Relaxed structures: Cu2MnSiSe4

In Cu2MnSiSe4, one Si atom in 4 was replaced by Ga or Bi. All runs used one cell of 32 atoms, in which the atoms and the lattice relaxed.

Cu2MnSiSe4 (Pmn21), spin-polarized, relaxed in r2SCAN:
{"group": "Pmn2_1", "cell": {"a": 7.906, "b": 6.755, "c": 6.497}, "sites": [["Cu", "4b", 0.2478, 0.8232, 0.5018], ["Mn", "2a", 0, 0.6545, 0.0122], ["Se", "2a", 0, 0.3084, 0.157], ["Se", "2a", 0, 0.6486, 0.6202], ["Se", "4b", 0.2343, 0.1606, 0.6331], ["Si", "2a", 0, 0.3254, 0.5112]]}

Cu2MnSiSe4 (Pmn21), spin-polarized, relaxed in r2SCAN+rVV10:
{"group": "Pmn2_1", "cell": {"a": 7.87, "b": 6.717, "c": 6.474}, "sites": [["Cu", "4b", 0.2478, 0.823, 0.5013], ["Mn", "2a", 0, 0.6546, 0.012], ["Se", "2a", 0, 0.3081, 0.1567], ["Se", "2a", 0, 0.6497, 0.6207], ["Se", "4b", 0.2348, 0.1602, 0.6335], ["Si", "2a", 0, 0.3256, 0.5114]]}

Ga substituting for Si in Cu2MnSiSe4 (Pmn21), 1 in 4, spin-polarized, relaxed in r2SCAN:
32
Lattice="0 6.7814 6.5267 0 -6.7665 6.5112 7.9034 0.0074 6.5189" pbc="T T T"
Se 0 2.36 2.521
Ga 0 -2.207 3.189
Cu 1.995 1.189 3.23
Se 0 4.677 5.531
Se 0 -2.098 5.597
Se 2.115 1.087 5.637
Se 3.943 -2.361 5.719
Si 3.951 2.223 6.44
Mn 0 -4.417 6.478
Cu 1.988 -1.188 6.531
Cu 5.895 -1.162 6.492
Mn 0 2.309 6.453
Se 3.971 -4.642 8.742
Se 3.932 2.132 8.749
Se 1.859 -1.104 8.933
Se 5.967 -1.039 8.871
Se 1.936 5.735 8.878
Se 0 2.294 8.952
Mn 3.972 -2.311 9.696
Si 0 -2.21 9.732
Cu 1.956 1.186 9.745
Cu 5.909 1.196 9.749
Mn 3.931 4.463 9.704
Se 5.809 -5.647 12.145
Se 3.96 -2.354 12.238
Se 2.094 1.127 12.152
Se 5.789 1.094 12.156
Cu 2.008 -1.154 13.011
Si 3.952 2.231 12.959
Cu 5.916 -1.18 13.05
Se 6.045 -1.097 15.452
Cu 5.948 1.193 16.264

Ga substituting for Si in Cu2MnSiSe4 (Pmn21), 1 in 4, spin-polarized, relaxed in PBEsol:
32
Lattice="0 6.699 6.4584 0 -6.6823 6.4409 7.8187 0.0084 6.4497" pbc="T T T"
Se 0 2.295 2.464
Ga 0 -2.191 3.149
Cu 1.977 1.181 3.198
Se 0 4.601 5.507
Se 3.901 -2.293 5.628
Se 0 -2.091 5.562
Se 2.059 1.067 5.575
Mn 0 -4.368 6.414
Cu 5.833 -1.143 6.421
Si 3.908 2.208 6.368
Mn 0 2.276 6.374
Cu 1.967 -1.171 6.468
Se 3.932 -4.564 8.678
Se 3.887 2.126 8.686
Se 1.874 -1.086 8.838
Se 5.869 -1.024 8.778
Se 0 2.238 8.82
Se 1.95 5.666 8.786
Mn 3.924 -2.283 9.598
Si 0 -2.192 9.628
Cu 1.936 1.171 9.645
Cu 5.842 1.189 9.648
Mn 3.894 4.407 9.607
Se 5.783 -5.576 12.013
Se 2.036 1.114 12.022
Se 5.759 1.075 12.025
Se 3.918 -2.285 12.078
Si 3.911 2.217 12.817
Cu 5.851 -1.163 12.917
Cu 1.986 -1.135 12.87
Se 5.945 -1.078 15.288
Cu 5.882 1.179 16.095

Ga substituting for Si in Cu2MnSiSe4 (Pmn21), 1 in 4, spin-polarized, relaxed in r2SCAN+rVV10:
32
Lattice="0 6.7409 6.503 0 -6.7253 6.4867 7.8647 0.0078 6.4948" pbc="T T T"
Se 0 2.337 2.509
Ga 0 -2.196 3.177
Cu 1.985 1.185 3.222
Se 0 4.65 5.514
Se 0 -2.083 5.577
Se 2.1 1.076 5.614
Se 3.924 -2.338 5.694
Si 3.932 2.212 6.416
Mn 0 2.294 6.428
Mn 0 -4.393 6.456
Cu 1.979 -1.18 6.512
Cu 5.867 -1.154 6.468
Se 3.952 -4.615 8.711
Se 3.913 2.118 8.72
Se 5.936 -1.029 8.835
Se 1.928 5.704 8.843
Se 1.856 -1.094 8.898
Se 0 2.274 8.915
Mn 3.954 -2.297 9.662
Si 0 -2.196 9.695
Cu 1.948 1.179 9.713
Cu 5.879 1.192 9.717
Mn 3.911 4.436 9.67
Se 5.786 -5.615 12.097
Se 2.079 1.119 12.105
Se 5.765 1.084 12.109
Se 3.941 -2.33 12.189
Si 3.933 2.219 12.911
Cu 5.886 -1.172 13.006
Cu 1.998 -1.146 12.963
Se 6.009 -1.086 15.392
Cu 5.917 1.186 16.208

Bi substituting for Si in Cu2MnSiSe4 (Pmn21), 1 in 4, spin-polarized, relaxed in r2SCAN:
32
Lattice="0 6.8553 6.5808 0 -6.8349 6.5595 7.9832 0.0102 6.5702" pbc="T T T"
Se 0 2.379 2.623
Bi 0 -2.269 3.201
Cu 2.079 1.274 3.256
Se 0 4.726 5.599
Se 2.185 1.081 5.669
Se 3.97 -2.398 5.751
Se 0 -2.11 5.947
Mn 0 2.282 6.367
Cu 5.928 -1.138 6.471
Si 3.998 2.258 6.474
Mn 0 -4.494 6.623
Cu 2.059 -1.181 6.656
Se 4.053 -4.661 8.78
Se 5.795 -0.902 8.839
Se 3.93 2.184 8.791
Se 2.188 5.943 8.849
Se 0 2.017 8.853
Se 1.88 -1.147 9.062
Mn 3.982 -2.35 9.775
Si 0 -2.238 9.842
Cu 1.993 1.172 9.826
Cu 5.904 1.284 9.827
Mn 4.001 4.495 9.786
Se 5.883 -5.66 12.229
Se 5.798 1.091 12.239
Se 2.101 1.185 12.24
Se 4.014 -2.388 12.321
Cu 2.055 -1.128 13.041
Si 3.986 2.269 13.045
Cu 5.924 -1.171 13.227
Se 6.103 -1.137 15.632
Cu 5.99 1.182 16.396

Bi substituting for Si in Cu2MnSiSe4 (Pmn21), 1 in 4, spin-polarized, relaxed in PBEsol:
32
Lattice="0 6.7561 6.5114 0 -6.7398 6.4944 7.8926 0.0082 6.5029" pbc="T T T"
Se 0 2.302 2.558
Bi 0 -2.223 3.154
Cu 2.047 1.261 3.233
Se 2.123 1.057 5.611
Se 0 4.646 5.574
Se 3.921 -2.324 5.667
Se 0 -2.12 5.908
Mn 0 2.251 6.308
Cu 5.863 -1.126 6.406
Si 3.953 2.234 6.402
Mn 0 -4.45 6.549
Cu 2.035 -1.161 6.588
Se 4.004 -4.584 8.721
Se 5.655 -0.89 8.747
Se 0 1.959 8.733
Se 3.888 2.164 8.729
Se 2.238 5.858 8.756
Se 1.898 -1.13 8.968
Mn 3.935 -2.33 9.688
Si 0 -2.216 9.737
Cu 1.979 1.16 9.726
Cu 5.846 1.269 9.736
Mn 3.957 4.418 9.697
Se 5.847 -5.591 12.1
Se 5.77 1.065 12.114
Se 2.046 1.157 12.109
Se 3.972 -2.316 12.17
Cu 2.03 -1.118 12.909
Si 3.94 2.242 12.905
Cu 5.858 -1.153 13.091
Se 5.995 -1.122 15.471
Cu 5.914 1.168 16.229

Bi substituting for Si in Cu2MnSiSe4 (Pmn21), 1 in 4, spin-polarized, relaxed in r2SCAN+rVV10:
32
Lattice="0 6.816 6.559 0 -6.7921 6.5341 7.9401 0.012 6.5466" pbc="T T T"
Se 0 2.36 2.613
Bi 0 -2.27 3.194
Cu 2.065 1.271 3.251
Se 2.173 1.067 5.646
Se 0 4.702 5.583
Se 3.95 -2.373 5.727
Se 0 -2.086 5.934
Mn 0 2.265 6.326
Cu 5.9 -1.129 6.447
Si 3.977 2.247 6.45
Mn 0 -4.462 6.601
Cu 2.057 -1.172 6.642
Se 4.031 -4.635 8.748
Se 5.769 -0.892 8.804
Se 0 1.992 8.798
Se 3.909 2.169 8.761
Se 2.171 5.912 8.817
Se 1.88 -1.134 9.032
Mn 3.969 -2.337 9.741
Si 0 -2.219 9.805
Cu 1.981 1.174 9.795
Cu 5.875 1.283 9.797
Mn 3.971 4.467 9.754
Se 5.86 -5.623 12.181
Se 5.767 1.079 12.192
Se 2.08 1.181 12.194
Se 3.99 -2.361 12.273
Cu 2.041 -1.117 12.994
Si 3.963 2.259 12.997
Cu 5.883 -1.16 13.188
Se 6.06 -1.122 15.579
Cu 5.959 1.186 16.342
